Crystal record: MgLi2P (Pnma)

This crystal was derived from MgNi2P (Pnma) by replacing Ni by Li.

How was it computed?
The DFT code relaxed the cell in PBEsol, with the DFT code's soft PAW datasets, plane waves to 420 eV, Gaussian smearing of 0.1 eV. A copy was also relaxed with the machine-learned potential MACE-MPA-0 and r2SCAN.

Computing times, on virtual CPUs of a shared Intel Xeon (Granite Rapids) server
Method | k-points | One run
PBEsol | 6×6×7 | 2 min on 1 CPU
r2SCAN | 6×6×7 | 1.9 min on 1 CPU
MACE-MPA-0 | n/a | under 1 s on 1 CPU
One run is the wall time to compute the 16-atom cell from scratch, at fixed geometry with those k-points, plus any analysis of its bands, orbitals and charges, which differs between methods.

The cell's proportions changed by 23% as it relaxed. The density of states is a broadened average over interpolated bands, and can be 20% or more from the value at the Fermi level itself. The formation energy's elemental references include orthorhombic P.

Where are the atoms?
The crystal is orthorhombic (Pnma). Its primitive cell in fractional coordinates:
a, b, c = 6.949, 7.697, 4.948 Å; α, β, γ = 90°, 90°, 90°
Mg 0.5185 0.75 0.0756
Mg 0.9815 0.25 0.5756
Mg 0.4815 0.25 0.9244
Mg 0.0185 0.75 0.4244
P 0.1247 0.25 0.0584
P 0.6247 0.25 0.4416
P 0.8753 0.75 0.9416
P 0.3753 0.75 0.5584
Li 0.6678 0.9441 0.6286
Li 0.6678 0.5559 0.6286
Li 0.1678 0.9441 0.8714
Li 0.3322 0.0559 0.3714
Li 0.8322 0.0559 0.1286
Li 0.3322 0.4441 0.3714
Li 0.1678 0.5559 0.8714
Li 0.8322 0.4441 0.1286

What is known of its stability?
At 0 K, PBEsol finds it unstable, with imaginary vibration at the zone centre (down to 61i cm⁻¹).

What does the calculation predict?
Formation energy (eV/atom): PBEsol gives −0.498, MACE-MPA-0 gives −0.531, r2SCAN gives −0.549
Volume per atom (Å³): PBEsol gives 16.54, MACE-MPA-0 gives 16.51, r2SCAN gives 16.81
Bulk modulus (GPa): MACE-MPA-0 gives 40
Density of states within 0.4 eV of E_F (states/eV per atom): PBEsol gives 0.30, r2SCAN gives 0.26

It has no band gap in PBEsol, and the states at the Fermi level are mainly P p, Li s and Mg s.